Crystal record: NbMoB (Cmcm)

This crystal was built from TaMoB (Cmcm) by replacing Ta by Nb.

How was it computed?
r2SCAN: meta-GGA DFT (VASP), gave the structure
PBEsol: plane-wave DFT (GPAW), relaxed for itself
RPA@r2SCAN: random-phase approximation (VASP), at the r2SCAN geometry
PET-OMat-S: machine-learned potential, relaxed for itself

Computing times, on virtual CPUs of a shared Intel Xeon server
Method | k-points | One run
r2SCAN (VASP) | 12×11×11 | not given
r2SCAN (GPAW) | 12×11×11 | 7.1 min on 8 CPUs
PBEsol (GPAW) | 12×11×11 | 3.5 min on 8 CPUs
LAK (VASP) | 12×11×11 | not given
RPA@r2SCAN (VASP) | n/a | not given
PET-OMat-S | n/a | under 1 s on 1 CPU
One run is the wall time to compute the 6-atom cell from scratch, at fixed geometry with those k-points, plus any analysis of its bands, orbitals and charges, which differs between methods. The RPA's time for a cell covers about twenty starts of its program, on the primitive cell and several k-meshes, which count as one run.

The RPA's numerical error is about 5 meV per atom in a crystal with a clear gap and 15 in one without, or at times three times that, so it doesn't resolve smaller differences. The density of states is a broadened average over interpolated bands, and can be 20% or more from the value at the Fermi level itself.

Where are the atoms?
The crystal is orthorhombic, Cmcm (No. 63), with a = 3.255 Å, b = 14.969 Å, c = 3.171 Å. Its sites are B 4c (0, 0.5339, 1/4); Mo 4c (0, 0.7012, 1/4); Nb 4c (0, 0.0863, 3/4).

What does the calculation predict?
Method | Formation energy (eV/atom) | Volume per atom (Å³) | Bulk modulus (GPa) | Density of states at E_F (states/eV per atom)
r2SCAN | −0.560 | 12.88 | n/a | 0.38
PBEsol | −0.558 | 12.59 | n/a | 0.41
RPA@r2SCAN | −0.550 | n/a | n/a | n/a
PET-OMat-S | −0.496 | 13.00 | 250 | n/a

It has no band gap in r2SCAN, and the states at the Fermi level are mainly Mo d and Nb d.

What is known of its stability?
At 0 K, PET-OMat-S finds no imaginary vibration in a supercell of 24 atoms.